Relaxed structures: CuGaO2

The crystal structure of CuGaO2 was changed from Cmmm (form 1) to Cmmm (form 2) or P63/mmc. The composition was held, and the atoms and the lattice relaxed within each structure's symmetry.

CuGaO2 (Cmmm), started as Cmmm (form 1), unstable to distortion according to a learned potential, relaxed in PBEsol (Quantum ESPRESSO):
{"group": "Cmmm", "cell": {"a": 7.55, "b": 8.463, "c": 3.085}, "sites": [["Cu", "4j", 0, 0.1874, 0.5], ["Ga", "4g", 0.1818, 0.5, 0], ["O", "4h", 0.1827, 0, 0.5], ["O", "4i", 0, 0.3433, 0]]}
